Relaxed structures: TlGaSSe

In TlGaSSe, one Ga atom in 8 was replaced by Fe or Pb. All runs used one cell of 32 atoms, in which the atoms and the lattice relaxed.

TlGaSSe (P-6m2), relaxed in rVV10:
{"group": "P-6m2", "cell": {"a": 3.931, "c": 16.344}, "sites": [["Ga", "2h", "1/3", "2/3", 0.4237], ["S", "2g", 0, 0, 0.3656], ["Se", "2h", "1/3", "2/3", 0.1801], ["Tl", "2g", 0, 0, 0.0884]]}

Fe substituting for Ga in TlGaSSe (P-6m2), 1 in 8, spin-polarized, relaxed in rVV10:
{"group": "P3m1", "cell": {"a": 7.875, "c": 16.137}, "sites": [["Fe", "1a", 0, 0, 0.4055], ["Ga", "1a", 0, 0, 0.5658], ["Ga", "3d", 0.0009, 0.5005, 0.5776], ["Ga", "3d", 0.0014, 0.5007, 0.4236], ["S", "1b", "1/3", "2/3", 0.3652], ["S", "1b", "1/3", "2/3", 0.6368], ["S", "3d", 0.3271, 0.1636, 0.6328], ["S", "3d", 0.3275, 0.1638, 0.3716], ["Se", "1a", 0, 0, 0.182], ["Se", "1a", 0, 0, 0.8192], ["Se", "3d", 0.0003, 0.5001, 0.1836], ["Se", "3d", 0.5004, 0.0008, 0.8177], ["Tl", "1b", "1/3", "2/3", 0.0902], ["Tl", "1b", "1/3", "2/3", 0.9101], ["Tl", "3d", 0.334, 0.167, 0.9113], ["Tl", "3d", 0.3347, 0.1673, 0.0903]]}

Pb substituting for Ga in TlGaSSe (P-6m2), 1 in 8, relaxed in rVV10:
{"group": "P3m1", "cell": {"a": 7.978, "c": 16.264}, "sites": [["Ga", "1a", 0, 0, 0.6715], ["Ga", "3d", 0.0117, 0.5058, 0.5704], ["Ga", "3d", 0.5052, 0.0104, 0.416], ["Pb", "1a", 0, 0, 0.4531], ["S", "1b", "1/3", "2/3", 0.3665], ["S", "1b", "1/3", "2/3", 0.6329], ["S", "3d", 0.3268, 0.1634, 0.623], ["S", "3d", 0.3482, 0.1741, 0.3604], ["Se", "1a", 0, 0, 0.1819], ["Se", "1a", 0, 0, 0.8235], ["Se", "3d", 0.0131, 0.5065, 0.1788], ["Se", "3d", 0.5041, 0.0081, 0.8118], ["Tl", "1b", "1/3", "2/3", 0.0763], ["Tl", "1b", "1/3", "2/3", 0.8962], ["Tl", "3d", 0.3354, 0.1677, 0.0936], ["Tl", "3d", 0.3503, 0.1752, 0.9121]]}
